Relaxed structures: NiSi2

One point defect at a time was put into NiSi2: Ni vacancy; Si-on-Ni antisite; Si interstitial. The perfect cell has 24 atoms. Its lattice was held, and the atoms relaxed.

A neutral Ni vacancy in NiSi2 (Fm-3m), 24-atom cell, relaxed in LDA (GPAW):
{"group": "Fm-3m", "cell": {"a": 10.711}, "sites": [["Ni", "4b", 0, 0, 0.5], ["Ni", "24d", 0, 0.25, 0.25], ["Si", "32f", 0.1201, 0.1201, 0.1201], ["Si", "32f", 0.1253, 0.1253, 0.3747]]}

A neutral Si-on-Ni antisite in NiSi2 (Fm-3m), 24-atom cell, relaxed in LDA (GPAW):
{"group": "Fm-3m", "cell": {"a": 10.711}, "sites": [["Ni", "4b", 0, 0, 0.5], ["Ni", "24d", 0, 0.25, 0.25], ["Si", "4a", 0, 0, 0], ["Si", "32f", 0.1245, 0.1245, 0.3755], ["Si", "32f", 0.1292, 0.1292, 0.1292]]}

A neutral Si interstitial in NiSi2 (Fm-3m), 24-atom cell, relaxed in LDA (GPAW):
{"group": "R3m", "cell": {"a": 7.574, "c": 18.552}, "sites": [["Ni", "3a", 0, 0, 0.4926], ["Ni", "3a", 0, 0, 0.993], ["Ni", "9b", 0.169, 0.338, 0.8369], ["Ni", "9b", 0.1727, 0.3454, 0.338], ["Si", "3a", 0, 0, 0.1083], ["Si", "3a", 0, 0, 0.2292], ["Si", "3a", 0, 0, 0.3693], ["Si", "3a", 0, 0, 0.6268], ["Si", "3a", 0, 0, 0.8722], ["Si", "9b", 0.0005, 0.5003, 0.3774], ["Si", "9b", 0.0007, 0.5004, 0.6294], ["Si", "9b", 0.1693, 0.3387, 0.4601], ["Si", "9b", 0.181, 0.362, 0.2107]]}
